Relaxed structures from a DFT study of interstitial F in PbTiO3 (P4mm)

They can include metastable forms and reference structures, such as a clean host or a free molecule. Learned potentials proposed many of the starting structures, and made any amorphous part.

A periodic cell (FO36Pb12Ti12, charge -1), relaxed in r2SCAN:
61
Lattice="7.6846 -3.8423 4.4826 3.8423 7.6846 -4.4826 -3.8423 7.6846 4.4826" pbc="T T T"
O 3.86 5.819 -2.778
Ti 5.766 5.853 -2.306
F 5.665 7.699 -1.163
O 1.914 2.031 -0.671
O 5.8 5.415 -0.562
O 1.914 5.739 -0.57
O 1.925 9.587 -0.551
Pb 0.061 3.793 0.103
Pb 3.852 3.823 0.1
Pb 7.622 3.848 0.074
Pb -0.014 7.689 0.142
Pb 3.846 11.544 0.073
Pb 0.04 11.583 0.083
Pb 7.767 7.633 0.162
Pb 3.697 7.662 0.217
O 1.953 0.004 1.133
O 1.904 11.577 1.649
O 5.765 0.014 1.667
O 0.027 1.847 1.723
O 3.827 1.869 1.749
O 7.677 1.905 1.713
O 1.898 3.801 1.674
O 9.603 3.836 1.724
O 0.01 5.736 1.669
O 3.826 5.732 1.742
O 7.684 5.743 1.728
O 5.741 7.669 1.702
O 0.004 9.643 1.657
O 3.825 9.619 1.702
O 5.751 3.818 1.769
O 1.849 7.686 1.807
Ti 9.605 1.942 2.149
Ti 5.757 9.6 2.122
Ti 1.905 9.673 2.13
Ti 1.925 1.818 2.202
Ti 5.759 1.906 2.192
Ti 1.908 5.703 2.161
Ti 9.627 5.73 2.169
Ti 5.766 5.76 2.176
O -1.933 5.696 3.822
O 5.765 -1.876 3.907
O 1.934 2.282 3.945
O 1.902 5.651 3.921
O 5.779 5.795 3.932
O 5.762 9.566 3.878
O 1.919 9.733 3.894
O 5.777 1.881 3.953
Pb 3.769 3.833 4.543
Pb -3.834 7.681 4.484
Pb 0.02 7.697 4.474
Pb 3.853 7.721 4.587
O 5.769 7.729 6.106
O 5.805 -0.045 6.202
O 3.837 1.91 6.16
O 1.914 3.868 6.229
O 5.791 3.853 6.2
O -0.015 5.827 6.205
O 3.832 5.799 6.153
Ti 5.772 1.908 6.567
Ti 1.908 5.786 6.63
Ti 5.751 5.793 6.553

A periodic cell (FO36Pb12Ti12, charge +1), relaxed in r2SCAN:
61
Lattice="7.6846 -3.8423 4.4826 3.8423 7.6846 -4.4826 -3.8423 7.6846 4.4826" pbc="T T T"
O 3.912 5.718 -2.789
Ti 5.824 5.726 -2.408
O 1.922 5.822 -0.653
O 1.954 9.588 -0.702
O 5.857 5.737 -0.648
O 1.981 1.914 -0.458
Pb 3.842 7.561 -0.106
Pb 3.929 3.871 0.022
Pb 0.033 7.713 0.034
Pb -0.007 15.261 0.023
Pb 7.714 3.86 0.054
Pb 0.026 11.484 0.059
O 4.148 9.601 1.082
O 1.976 -0.023 1.629
O 0.046 1.925 1.587
O 3.876 1.921 1.618
O 7.721 1.901 1.614
O 9.666 3.823 1.613
O 1.953 3.866 1.59
O 5.794 3.851 1.629
O 0.04 5.796 1.648
O 3.89 5.788 1.584
O 7.723 5.765 1.614
O 2.001 7.726 1.601
O 2.016 11.457 1.639
O 5.787 -0.026 1.665
Ti 1.949 1.916 1.728
O 5.837 7.688 1.665
O -0.013 9.568 1.725
Ti 1.984 5.779 2.049
Ti 9.646 5.754 2.035
Ti 5.799 1.928 2.066
Ti 9.633 1.905 2.063
Ti 5.804 5.784 2.084
Ti -1.9 9.595 2.226
Ti 1.866 9.588 2.189
Ti 5.899 9.581 2.182
O 3.851 9.566 2.509
F 1.977 1.943 3.636
O 5.829 1.947 3.832
O 2.013 5.764 3.812
O 5.775 5.75 3.846
O 5.75 -1.911 3.891
O -1.907 5.696 3.858
O 1.764 9.585 3.949
O 6.052 9.537 3.974
Pb -0.002 3.951 4.389
Pb 3.901 -0.028 4.514
Pb 7.668 0.088 4.487
Pb 0.113 7.636 4.535
Pb 3.915 3.88 4.554
Pb 3.901 7.628 4.575
O 5.812 0.017 6.079
O 3.898 1.905 6.101
O 0.059 5.705 6.086
O 2.014 3.814 6.214
O 5.767 3.854 6.182
O 3.894 5.75 6.19
O 5.799 7.641 6.209
Ti 5.804 1.927 6.576
Ti 1.957 5.723 6.615

A periodic cell (FO36Pb12Ti12, charge +3), relaxed in r2SCAN:
61
Lattice="7.6846 -3.8423 4.4826 3.8423 7.6846 -4.4826 -3.8423 7.6846 4.4826" pbc="T T T"
O 3.866 5.754 -2.894
Ti 5.792 5.802 -2.425
Ti 2.005 9.528 -2.34
F 4.881 8.344 -0.961
O 5.835 5.758 -0.672
O 1.896 1.946 -0.611
O 2.207 6.144 -0.639
O 2.171 9.251 -0.576
Pb 3.837 3.868 -0.052
Pb 0.097 0.036 0.011
Pb 7.656 3.885 0.034
Pb -0.044 3.757 0.079
Pb -0.061 7.622 0.104
Pb 7.608 7.64 0.119
Pb 3.913 11.469 0.103
Pb 0.022 11.577 0.118
Pb 3.572 7.634 0.487
O 2.055 0.002 1.469
O 3.834 1.925 1.532
O 1.928 3.821 1.549
O 5.705 3.865 1.548
O 9.644 3.868 1.542
O 0.043 1.973 1.571
O 3.807 5.767 1.554
O 5.763 0.016 1.72
O 5.647 7.634 1.654
O -0.018 9.544 1.699
O 3.832 9.527 1.659
O 1.913 11.493 1.671
O 7.687 1.979 1.783
O 0.006 5.735 1.757
O 7.665 5.737 1.826
O 1.901 7.637 1.835
Ti 5.719 1.98 2.093
Ti 9.65 2.028 2.07
Ti 5.762 5.67 2.136
Ti 2.01 1.924 2.152
Ti 1.901 5.612 2.188
Ti 5.785 9.569 2.22
Ti 1.869 9.653 2.191
O 5.511 2.207 3.848
O 5.736 -1.856 3.914
O 2.515 2.485 3.857
O 2.148 5.435 3.925
O 5.473 5.423 3.891
O 1.941 9.664 3.938
O -1.92 5.654 3.952
O 5.75 9.512 3.966
Pb 0.031 7.682 4.521
Pb 3.832 7.723 4.629
Pb 3.894 3.832 4.8
O 0.043 5.694 6.106
O 3.827 5.687 6.136
O 5.765 -0.054 6.221
O 5.662 3.786 6.175
O 5.751 7.703 6.212
O 3.831 1.853 6.253
O 1.962 3.786 6.251
Ti 1.886 5.789 6.642
Ti 5.773 5.808 6.613
Ti 5.778 1.81 6.687

A periodic cell (FO36Pb12Ti12, atomic moments summing to 0.9 μB), relaxed in r2SCAN:
61
Lattice="7.6846 -3.8423 4.4826 3.8423 7.6846 -4.4826 -3.8423 7.6846 4.4826" pbc="T T T"
O 3.868 5.781 -2.899
Ti 5.76 5.817 -2.372
F 4.221 8.166 -1.484
O 1.971 1.975 -0.654
O 5.747 5.833 -0.613
O 2.066 5.895 -0.619
O 1.95 9.588 -0.623
Pb 0.028 0.035 0.023
Pb -0.001 3.854 0.003
Pb 3.792 3.803 0.117
Pb 7.677 3.87 0.08
Pb 0.017 7.679 0.116
Pb 7.679 7.671 0.077
Pb 0.034 11.542 0.07
Pb 3.82 11.511 0.102
Pb 3.748 7.559 0.51
O -0.011 2.071 1.416
O 2.057 -0.002 1.461
O 5.757 0.018 1.649
O 9.608 3.87 1.571
O 3.821 1.937 1.678
O 7.702 1.935 1.694
O 1.907 3.811 1.693
O 5.779 3.855 1.7
O 0.009 5.724 1.667
O 7.699 5.765 1.688
O 5.748 7.662 1.716
O 0.031 9.613 1.663
O 3.824 9.576 1.711
O 1.925 11.54 1.711
O 3.835 5.693 1.839
O 1.867 7.659 1.817
Ti 5.732 1.929 2.124
Ti 9.655 1.978 2.091
Ti 9.652 5.765 2.1
Ti 1.842 1.84 2.187
Ti 1.869 5.656 2.225
Ti 5.826 5.723 2.205
Ti 5.791 9.633 2.151
Ti 1.888 9.663 2.189
O 5.726 -1.862 3.849
O 5.719 1.926 3.884
O 2.084 2.062 3.926
O -1.881 5.704 3.873
O 5.765 9.603 3.904
O 1.901 9.681 3.945
O 1.861 5.647 3.975
O 5.855 5.75 3.957
Pb 3.825 3.8 4.537
Pb 0.012 7.704 4.513
Pb 3.875 7.724 4.633
O 5.741 0.005 6.126
O 5.789 7.723 6.142
O 3.84 1.916 6.2
O 1.916 3.831 6.209
O 5.793 3.837 6.185
O 0 5.741 6.151
O 3.85 5.781 6.164
Ti 5.772 1.903 6.604
Ti 1.904 5.776 6.576
Ti 5.767 5.773 6.563

A periodic cell (FO36Pb12Ti12, charge +2, atomic moments summing to 0.9 μB), relaxed in r2SCAN:
61
Lattice="7.6846 -3.8423 4.4826 3.8423 7.6846 -4.4826 -3.8423 7.6846 4.4826" pbc="T T T"
O 3.915 5.711 -2.8
Ti 5.81 5.738 -2.395
O 1.963 5.863 -0.661
O 1.957 9.563 -0.694
O 5.806 5.782 -0.631
O 1.96 1.916 -0.455
Pb 3.755 7.499 -0.135
Pb 3.931 3.86 0.023
Pb 0.001 7.712 0.002
Pb 0.001 15.292 0.034
Pb 7.709 3.857 0.079
Pb 0.022 11.482 0.051
O 4.217 9.581 1.058
O 1.976 -0.026 1.638
O 0.051 1.925 1.598
O 3.879 1.923 1.61
O 7.724 1.916 1.608
O 9.674 3.824 1.595
O 1.956 3.869 1.591
O 5.791 3.855 1.614
O 0.053 5.797 1.626
O 3.879 5.806 1.585
O 7.727 5.752 1.6
O 2 7.738 1.613
O 5.794 -0.027 1.671
O 5.867 7.703 1.707
O -0.048 9.581 1.719
O 2.021 11.447 1.654
Ti 1.949 1.917 1.751
Ti 9.636 1.903 2.041
Ti 9.65 5.76 2.041
Ti 5.792 1.927 2.064
Ti 1.97 5.764 2.06
Ti 5.799 5.794 2.073
Ti 1.775 9.587 2.19
Ti 5.984 9.578 2.205
O 3.847 9.576 2.388
F 2.02 1.948 3.645
O 5.83 1.962 3.83
O 1.957 5.721 3.827
O 5.772 5.739 3.835
O 5.78 -1.92 3.903
O -1.832 5.66 3.861
O 1.787 9.578 3.946
O 6.041 9.539 3.992
Pb -0.022 4.016 4.404
Pb 3.894 -0.033 4.504
Pb 7.659 0.068 4.48
Pb 3.924 3.874 4.537
Pb 0.108 7.65 4.546
Pb 3.889 7.625 4.596
O 5.821 0.015 6.079
O 3.935 1.91 6.117
O 0.056 5.698 6.108
O 2.011 3.803 6.233
O 5.772 3.854 6.194
O 3.884 5.75 6.175
O 5.783 7.646 6.204
Ti 5.842 1.925 6.571
Ti 1.957 5.714 6.627
Ti 5.756 5.749 6.715

A periodic cell (FO36Pb12Ti12, charge +3), relaxed in r2SCAN:
61
Lattice="7.6846 -3.8423 4.4826 3.8423 7.6846 -4.4826 -3.8423 7.6846 4.4826" pbc="T T T"
Pb 3.835 7.699 -4.41
O 3.911 5.757 -2.83
Ti 2.105 5.768 -2.354
Ti 5.801 5.752 -2.277
O 1.552 2.2 -0.602
O 2.145 5.767 -0.591
O 5.741 5.737 -0.512
O 1.91 9.594 -0.53
Pb 3.75 3.906 0.042
Pb 7.627 3.93 0.092
Pb -0.005 7.72 0.13
Pb 0.056 11.478 0.129
Pb 3.806 7.703 0.197
Pb 7.562 7.676 0.167
Pb 3.823 11.482 0.196
Pb -0.038 3.686 0.316
O -0.058 5.668 1.439
O 5.682 0 1.562
O 3.762 1.944 1.63
O 1.796 3.819 1.62
O 1.897 -0.002 1.718
O 7.75 1.742 1.712
O -0.032 1.908 1.72
O 9.591 3.833 1.711
O 5.851 3.776 1.768
O 3.808 5.665 1.81
O 7.672 5.761 1.755
O 1.867 7.669 1.798
O 5.705 7.652 1.834
O 3.807 9.584 1.842
O 1.915 11.503 1.812
Ti 5.621 1.888 1.939
O -0.017 9.595 1.863
Ti 1.895 5.76 2.132
Ti 1.902 1.867 2.186
Ti 5.745 5.736 2.223
Ti 9.554 5.721 2.201
Ti 1.894 9.615 2.32
Ti 5.722 9.608 2.286
O 7.282 1.569 3.052
O 6.061 -1.634 3.894
O 1.924 1.917 3.94
F 5.142 1.93 3.867
O -1.832 5.702 3.914
O 1.767 5.7 3.884
O 5.77 5.734 3.985
O 5.702 9.604 4.044
O 1.961 9.642 4.11
Pb 3.89 7.598 4.438
Pb 3.722 3.843 4.618
Pb -0.064 7.581 4.552
O 5.798 -0.014 6.109
O 3.814 5.812 6.065
O 5.808 7.688 6.14
O 3.805 1.864 6.308
O 5.739 3.838 6.259
O 1.919 3.863 6.332
O 0.005 5.771 6.258
Ti 1.959 5.826 6.611
Ti 5.707 5.83 6.591
Ti 5.698 1.941 6.65

A periodic cell (FO36Pb12Ti12, charge +3), relaxed in r2SCAN:
61
Lattice="7.6846 -3.8423 4.4826 3.8423 7.6846 -4.4826 -3.8423 7.6846 4.4826" pbc="T T T"
Pb 3.952 7.711 -4.186
O 3.829 5.764 -2.742
Ti 5.778 5.667 -2.344
O 1.639 1.638 -0.637
O 1.9 5.707 -0.564
O 5.784 5.671 -0.597
O 1.914 9.683 -0.602
Pb 3.779 7.726 -0.131
Pb 3.827 3.889 0.011
Pb 3.792 11.453 0.035
Pb 7.781 3.81 0.061
Pb -0.021 3.86 0.066
F 5.772 7.634 1.347
O 3.862 5.756 1.502
O 1.954 7.702 1.453
O 3.885 9.629 1.511
O 1.848 -0.025 1.628
O 5.772 -0.019 1.638
O -0.029 1.849 1.602
O 7.682 1.833 1.59
O 3.836 1.866 1.622
O 5.766 3.796 1.614
O 1.901 3.862 1.647
O 7.663 5.797 1.616
O -0.025 5.832 1.733
O -0.039 9.523 1.745
O 1.921 11.486 1.694
O 9.574 3.842 1.8
Ti 5.743 5.663 2.012
Ti 1.936 5.854 1.984
Ti 1.973 9.551 2.037
Ti 5.724 1.92 2.093
Ti 1.947 1.974 2.073
Ti 9.537 5.794 2.124
Ti 9.599 1.897 2.159
Ti 5.78 9.669 2.199
O 5.142 8.454 3.572
O 1.902 1.941 3.808
O 5.73 1.91 3.848
O 5.739 5.696 3.762
O -2.118 5.968 3.84
O 2.173 6.096 3.751
O 2.142 9.304 3.797
O 5.855 -2.027 3.854
O 6.352 10.342 3.921
Pb 3.938 0 4.444
Pb 3.803 3.857 4.423
Pb 7.61 3.864 4.501
Pb -0.042 7.637 4.468
Pb 7.519 7.697 4.545
Pb 3.636 7.671 4.712
O 3.811 5.845 5.943
O 5.622 3.83 6.024
O 5.779 0.017 6.137
O 3.74 1.796 6.086
O 1.915 3.847 6.064
O 0.002 5.79 6.149
O 5.746 7.636 6.22
Ti 5.691 1.952 6.567
Ti 1.888 5.692 6.586
Ti 5.739 5.697 6.565

A periodic cell (FO36Pb12Ti12, charge +1), relaxed in r2SCAN:
61
Lattice="7.6846 -3.8423 4.4826 3.8423 7.6846 -4.4826 -3.8423 7.6846 4.4826" pbc="T T T"
O 3.931 5.773 -2.796
Ti 5.84 5.799 -2.361
O 1.979 1.974 -0.629
O 5.819 5.786 -0.592
O 2.01 9.584 -0.595
F 2.243 5.815 -0.255
Pb 0.179 0.141 0.02
Pb 7.655 4.053 0.004
Pb 0.042 3.862 0.088
Pb 3.888 3.885 0.075
Pb 0.079 7.701 0.106
Pb 0.197 11.43 0.054
Pb 3.932 7.712 0.162
Pb 7.73 7.758 0.151
Pb 3.947 11.526 0.152
O 7.625 1.939 1.359
Ti 9.751 1.953 1.636
O 9.676 3.872 1.606
O 1.988 0.026 1.671
O 5.815 0.022 1.701
O 0.069 1.926 1.684
O 3.867 1.937 1.67
O 1.992 3.852 1.713
O 5.823 3.861 1.714
O 0.063 5.779 1.662
O 7.741 5.768 1.712
O 2.004 7.71 1.75
O 0.088 9.629 1.693
O 2.004 11.539 1.703
O 3.935 5.787 1.803
O 5.836 7.722 1.827
O 3.94 9.62 1.8
Ti 5.678 1.938 2.133
Ti 1.986 5.765 2.135
Ti 9.676 5.771 2.122
Ti 1.951 1.948 2.165
Ti -1.842 5.785 2.168
Ti 5.831 5.761 2.215
Ti 1.997 9.616 2.201
Ti 5.831 9.62 2.286
O 8.152 1.92 2.717
O 5.84 -1.858 3.937
O 1.992 1.934 3.924
O 5.638 1.928 3.901
O -1.8 5.79 3.927
O 1.949 5.776 3.91
O 1.938 9.637 3.95
O 5.858 5.729 3.978
O 5.878 9.637 4.096
Pb 3.829 7.515 4.478
Pb 0.06 7.678 4.545
Pb 3.894 3.8 4.623
O 5.841 7.697 6.066
O 5.812 0.02 6.199
O 5.816 3.857 6.193
O 0.071 5.774 6.197
O 3.89 5.788 6.17
O 3.883 1.943 6.261
O 1.978 3.845 6.274
Ti 5.845 5.802 6.569
Ti 1.985 5.8 6.657

A periodic cell (FO36Pb12Ti12, atomic moments summing to 0.9 μB), relaxed in r2SCAN:
61
Lattice="7.6846 -3.8423 4.4826 3.8423 7.6846 -4.4826 -3.8423 7.6846 4.4826" pbc="T T T"
Pb 3.801 7.673 -4.319
O 3.821 5.718 -2.763
Ti 5.766 5.789 -2.291
O 1.799 9.748 -0.558
O 1.833 1.837 -0.456
O 1.9 5.799 -0.516
O 5.715 5.799 -0.538
Pb 7.73 3.833 0.089
Pb -0.044 3.882 0.095
Pb 3.848 7.709 0.122
Pb 3.851 11.515 0.128
Pb 3.849 3.887 0.17
Pb -0.055 7.646 0.154
Pb -0.019 11.33 0.517
O 7.684 5.807 1.64
O 5.729 7.717 1.6
O 1.886 -0.005 1.748
O 5.78 -0.015 1.736
O -0.043 1.931 1.719
O 3.835 1.931 1.715
O 7.71 1.911 1.707
O 1.9 3.864 1.678
O 5.771 3.877 1.705
O -0.046 5.777 1.705
O 3.839 5.77 1.72
O 1.931 7.692 1.735
O 3.864 9.6 1.725
O 9.588 3.861 1.775
O 1.921 11.498 1.803
O -0.001 9.52 1.92
Ti 1.885 1.944 2.118
Ti 5.761 1.93 2.111
Ti 1.876 5.773 2.15
Ti 5.801 5.812 2.124
Ti 9.582 1.957 2.21
Ti 9.564 5.824 2.16
Ti 5.837 9.599 2.176
Ti 1.997 9.559 2.262
F 7.733 8.468 3.075
O 5.788 -1.964 3.932
O 1.862 1.978 3.866
O 5.817 1.965 3.86
O 1.859 5.758 3.912
O 5.902 5.867 3.896
O 5.642 9.704 3.927
O -1.776 5.873 3.955
O 2.039 9.566 4.015
Pb 3.834 0.065 4.526
Pb 3.832 3.907 4.498
Pb -0.028 7.634 4.589
Pb 3.864 7.682 4.638
O 3.827 2.115 5.835
O 5.789 0.027 6.075
O 1.888 3.846 6.177
O 5.747 3.835 6.215
O 3.839 5.726 6.202
O -0.018 5.769 6.244
O 5.735 7.647 6.3
Ti 5.66 1.893 6.695
Ti 1.915 5.744 6.658
Ti 5.707 5.685 6.757

A periodic cell (FO36Pb12Ti12, atomic moments summing to 0.9 μB), relaxed in r2SCAN:
61
Lattice="7.6846 -3.8423 4.4826 3.8423 7.6846 -4.4826 -3.8423 7.6846 4.4826" pbc="T T T"
Pb 3.876 7.671 -4.396
O 3.884 5.745 -2.85
Ti 5.764 5.678 -2.347
O 1.925 5.656 -0.724
O 1.952 9.688 -0.71
O 2.06 1.827 -0.599
O 5.73 5.716 -0.575
Pb 4.049 7.697 -0.094
Pb 0.082 3.912 0.058
Pb 3.803 3.902 0.081
Pb 7.664 3.856 0.052
Pb 0.095 11.425 0.086
Pb 3.817 11.444 0.124
F 1.988 7.656 0.961
O 5.758 -0.035 1.645
O 0.04 1.903 1.617
O 7.685 1.901 1.627
O 0.06 5.788 1.62
O 5.784 7.688 1.632
O 0.065 9.528 1.632
O 1.912 -0.017 1.712
O 3.847 1.893 1.662
O 9.634 3.835 1.652
O 1.927 3.851 1.677
O 7.687 5.791 1.655
O 1.92 11.487 1.719
O 5.749 3.885 1.764
O 3.785 5.879 1.791
O 3.782 9.451 1.823
Ti 9.632 1.889 2.024
Ti 9.626 5.764 2.039
Ti 5.784 1.927 2.062
Ti 1.916 1.983 2.107
Ti 5.753 5.785 2.141
Ti 5.766 9.558 2.221
Ti 1.901 5.857 2.294
Ti 1.906 9.472 2.326
O 1.548 7.664 3.14
O 5.82 1.88 3.828
O 5.778 -1.899 3.898
O 1.901 1.968 3.882
O -1.773 5.8 3.892
O 5.813 5.791 3.903
O 1.948 5.363 4
O 5.779 9.525 3.973
O 1.925 9.955 4.033
Pb 7.563 3.815 4.378
Pb 3.918 0.018 4.583
Pb 3.785 3.786 4.575
Pb 3.863 7.616 4.596
Pb -0.048 7.649 4.741
O 5.819 0.036 6.093
O 5.808 3.812 6.115
O 3.864 1.894 6.231
O 0.01 5.746 6.175
O 3.864 5.694 6.199
O 5.817 7.609 6.154
O 1.88 3.767 6.276
Ti 5.818 1.929 6.609
Ti 1.957 5.719 6.628
Ti 5.834 5.718 6.598

A periodic cell (FO36Pb12Ti12, charge -1), relaxed in r2SCAN:
61
Lattice="7.6846 -3.8423 4.4826 3.8423 7.6846 -4.4826 -3.8423 7.6846 4.4826" pbc="T T T"
O 3.824 5.769 -2.739
Ti 5.762 5.802 -2.323
O 1.925 1.969 -0.583
O 5.776 5.746 -0.566
O 1.909 5.738 -0.5
O 1.903 9.673 -0.549
Pb -0.004 3.82 0.123
Pb 3.918 3.794 0.135
Pb 11.417 3.843 0.115
Pb 3.847 7.715 0.137
Pb 7.634 7.689 0.146
Pb 0.034 11.598 0.101
Pb 7.619 3.807 0.151
O 3.836 9.651 1.638
O 1.941 11.618 1.6
O 1.904 0.009 1.69
O 3.875 1.831 1.729
O -0.02 1.901 1.737
O 1.964 3.802 1.726
O 5.721 3.857 1.735
O -0.029 5.791 1.653
O 3.836 5.78 1.666
O 1.918 7.724 1.697
O -0.028 9.683 1.659
O 7.623 1.845 1.795
O 9.56 3.821 1.813
O 7.66 5.772 1.759
O 5.673 7.71 1.789
Ti 1.909 9.666 2.046
Ti 1.911 5.773 2.056
Ti 5.741 9.693 2.118
Ti 1.926 1.93 2.17
Ti 9.578 1.927 2.229
Ti 5.745 5.745 2.164
Ti 9.588 5.779 2.179
Ti 5.739 1.792 2.328
O 5.704 0.009 3.092
O 1.895 5.689 3.791
O -1.92 5.785 3.842
O 1.917 9.807 3.774
O 1.924 1.936 3.93
O 5.707 5.758 3.943
O 5.723 9.707 3.901
O 5.74 -2.289 3.998
O 5.722 2.293 4.045
Pb -0.219 7.702 4.403
Pb 4.031 7.74 4.393
Pb 0.069 3.949 4.563
Pb 3.772 3.938 4.572
Pb 7.615 3.883 4.562
F 1.917 7.762 5.323
O 5.755 7.734 6.129
O 5.737 0.011 6.153
O 3.815 1.953 6.188
O 1.895 3.88 6.151
O 5.735 3.928 6.241
O 0.035 5.878 6.178
O 3.774 5.904 6.229
Ti 5.732 1.957 6.555
Ti 5.724 5.827 6.619
Ti 1.896 5.928 6.778

A periodic cell (FO36Pb12Ti12, charge -1), relaxed in r2SCAN:
61
Lattice="7.6846 -3.8423 4.4826 3.8423 7.6846 -4.4826 -3.8423 7.6846 4.4826" pbc="T T T"
Pb 3.849 7.692 -4.424
Ti 5.753 5.787 -2.383
F 3.475 5.757 -0.982
O 1.967 1.944 -0.575
O 1.232 5.76 -0.643
O 5.982 5.793 -0.625
O 1.96 9.609 -0.53
Pb 0.006 11.565 0.044
Pb -0.002 3.862 0.079
Pb 7.699 3.876 0.082
Pb 7.705 7.636 0.107
Pb -0.002 7.671 0.066
Pb 3.908 7.811 0.144
Pb 3.846 11.568 0.086
Pb 3.908 3.719 0.154
O 0.075 13.471 1.284
O 7.675 1.921 1.546
O 1.925 0.025 1.686
O 5.778 0.004 1.672
O 1.935 3.848 1.683
O 5.789 3.846 1.732
O 9.63 3.829 1.733
O 0.009 5.767 1.746
O 3.865 5.771 1.728
O 7.706 5.754 1.724
O 1.934 7.694 1.676
O 5.799 7.702 1.711
O 0.007 9.656 1.732
O 3.857 9.67 1.74
O 1.923 11.546 1.681
O 0.01 1.889 1.771
O 3.868 1.877 1.772
Ti 5.816 1.913 2.145
Ti 1.946 5.776 2.147
Ti 1.916 9.628 2.129
Ti 5.792 9.64 2.122
Ti 1.933 1.933 2.168
Ti 9.624 1.934 2.194
Ti 5.762 5.773 2.166
Ti 9.632 5.767 2.194
O 5.692 -1.916 3.873
O 1.945 1.947 3.931
O 5.872 1.913 3.908
O -1.837 5.789 3.891
O 1.944 5.775 3.906
O 5.737 5.79 3.921
O 1.917 9.601 3.89
O 5.769 9.636 3.867
Pb 3.874 3.868 4.603
Pb 0.001 7.69 4.572
Pb 3.874 7.72 4.567
O 1.943 3.875 6.144
O 0.004 5.778 6.094
O 5.757 -0.004 6.231
O 3.868 1.953 6.181
O 5.762 3.868 6.197
O 3.859 5.791 6.181
O 5.791 7.731 6.182
Ti 5.798 1.93 6.625
Ti 1.928 5.785 6.598
Ti 5.795 5.787 6.63

A periodic cell (FO69Pb23Ti23, charge -1), relaxed in r2SCAN:
116
Lattice="-11.5269 3.8423 0 0 -11.5269 4.4826 -3.8423 7.6846 8.9651" pbc="T T T"
O -9.593 3.854 1.114
O -9.611 0.054 1.624
O -3.846 -1.905 1.672
O -5.773 0.025 1.682
O -1.946 0.01 1.674
O -3.846 1.934 1.676
O -11.509 1.993 1.71
O -7.707 1.983 1.703
Ti -9.612 -1.87 2.085
Ti -5.764 -1.901 2.126
Ti -1.919 -1.893 2.137
Ti -5.772 1.942 2.132
Ti -1.923 1.909 2.135
Ti -9.609 2.026 2.174
F -9.655 3.852 3.297
O -9.61 -5.657 3.777
O -1.939 -5.765 3.876
O -5.755 -5.718 3.852
O -9.607 -1.87 3.851
O -5.749 -1.929 3.882
O -1.944 -1.904 3.898
O -9.596 1.564 3.912
O -5.755 1.929 3.892
O -1.947 1.9 3.895
Pb -7.675 -7.671 4.441
Pb -3.833 -7.681 4.58
Pb -11.506 -3.864 4.583
Pb -7.716 -3.866 4.579
Pb -3.85 -3.853 4.589
Pb -11.495 0.001 4.569
Pb -7.745 0.004 4.552
Pb -3.877 -0.007 4.608
Pb -3.846 3.833 4.579
Pb -11.651 3.832 4.672
Pb -7.603 3.832 4.651
O -9.613 -3.877 6.097
O -13.476 7.671 6.13
O -5.755 -7.679 6.151
O -1.91 -7.697 6.17
O -11.508 -5.81 6.187
O -7.709 -5.807 6.179
O -3.845 -5.775 6.164
O -5.78 -3.864 6.169
O -1.941 -3.853 6.198
O -11.529 -1.939 6.174
O -7.694 -1.945 6.167
O -3.858 -1.949 6.173
O -9.608 -0.027 6.209
O -5.749 -0.006 6.199
O -11.55 1.907 6.202
O -7.679 1.908 6.189
O -3.853 1.921 6.174
O -9.613 3.837 6.173
O -5.732 3.841 6.226
O -11.545 5.771 6.189
O -7.68 5.767 6.174
O -13.51 3.837 6.267
Ti -5.775 -5.778 6.619
Ti -1.922 -5.766 6.624
Ti -9.609 -1.965 6.609
Ti -5.782 -1.925 6.618
Ti -9.609 1.914 6.619
Ti -5.761 1.912 6.648
Ti -13.467 5.787 6.64
Ti -9.607 5.766 6.608
Ti -5.764 5.782 6.628
Ti -9.607 -5.863 6.655
Ti -1.946 -1.945 6.659
O -13.455 9.53 8.283
O -5.766 -5.78 8.379
O -9.589 -5.397 8.393
O -9.604 -2.002 8.37
O -13.464 -1.924 8.383
O -5.771 -1.913 8.374
O -13.469 1.896 8.418
O -9.6 1.932 8.375
O -5.767 1.916 8.404
O -13.464 5.836 8.398
O -9.598 5.767 8.365
O -5.776 5.764 8.386
Pb -11.483 -3.862 9.018
Pb -7.732 -3.856 9.021
Pb -3.865 0.026 9.046
Pb -11.514 3.882 9.04
Pb -3.87 -3.839 9.061
Pb -11.522 0 9.057
Pb -7.686 0.007 9.058
Pb -7.669 3.876 9.054
Pb -3.818 3.899 9.066
Pb -11.556 7.735 9.059
Pb -7.693 7.705 9.06
O -3.855 -5.753 10.62
O -11.516 -1.913 10.627
O -7.691 -1.898 10.642
O -3.862 -1.892 10.608
O -13.45 0.011 10.624
O -9.605 0.014 10.627
O -5.774 0.022 10.623
O -11.518 1.945 10.59
O -7.684 1.948 10.618
O -3.848 1.949 10.637
O -13.448 3.89 10.57
O -9.611 3.869 10.61
O -11.527 5.792 10.627
O -9.602 -3.83 10.678
O -5.754 -3.83 10.679
O -5.757 3.875 10.655
Ti -13.447 -1.935 11.023
Ti -13.455 1.962 11
Ti -9.6 -1.921 11.096
Ti -5.782 -1.908 11.083
Ti -9.601 1.946 11.059
Ti -5.765 1.942 11.085
O -5.784 -1.875 12.843
O -9.59 -1.926 12.855
Pb -3.84 -3.825 13.419
